BiSb3S4Te2 (Pm)

This crystal was derived from Bi2S2Te (R-3m) by replacing 75% of the Bi by Sb in an ordered pattern.

Method
We optimised the atoms and lattice with plane-wave rVV10 in the DFT code, keeping the symmetry. For comparison we relaxed it with the hybrid HSE06+D3(BJ) and r2SCAN+D3(BJ).

Computing times, on virtual CPUs of a shared AMD EPYC server
Method | k-points | One run
rVV10 | 7×4×3 | 90 s on 1 CPU
r2SCAN+D3(BJ) | 7×4×3 | 59 s on 1 CPU
HSE06+D3(BJ) | 4×2×2 | 99 s on 1 CPU
One run is the wall time to compute the 10-atom cell from scratch, at fixed geometry with those k-points, plus any analysis of its bands, orbitals and charges, which differs between methods. Semilocal runs correct the energies, forces and stresses of HSE06+D3(BJ) for a coarse k-mesh, and a single run's time leaves them out.

Spin-orbit coupling is left out of the properties listed below, though the crystal holds Bi, Sb and Te. The formation energy's elemental references include the S8 molecule. HSE06+D3(BJ): In tests on layered crystals, this functional made a layer's own lattice about 1% too small, and put the layers about 3% too close. The HSE06+D3(BJ) k-mesh is coarse, which can put its gap about 0.05 eV off. The geometry comes from the rVV10 functional, which tends to make lattice constants too large, by up to about 3%.

Structure
The crystal is monoclinic, Pm (No. 6), with a = 7.241 Å, b = 4.133 Å, c = 9.894 Å, β = 103.8°. Its sites are S 1a (0.768, 0, 0.370), 1b (0.301, 1/2, 0.374), 1a (0.197, 0, 0.621), 1b (0.725, 1/2, 0.640); Te 1a (0.002, 0, 0.995), 1b (0.495, 1/2, 0.999); Sb 1b (0.085, 1/2, 0.750), 1a (0.615, 0, 0.795), 1a (0.418, 0, 0.245); Bi 1b (0.894, 1/2, 0.211).

Stability
At 0 K, rVV10 finds no imaginary vibration at the zone centre.

Properties
Method | Band gap (eV) | Formation energy (eV/atom) | Volume per atom (Å³) | Bulk modulus (GPa)
rVV10 | 0.61 | −0.253 | 28.76 | 32
HSE06+D3(BJ) | 1.07 | −0.244 | 26.12 | 36
r2SCAN+D3(BJ) | 0.84 | −0.240 | 27.90 | 27

In rVV10 the gap is indirect; the valence edge is mainly S p; the conduction edge is mainly Sb p.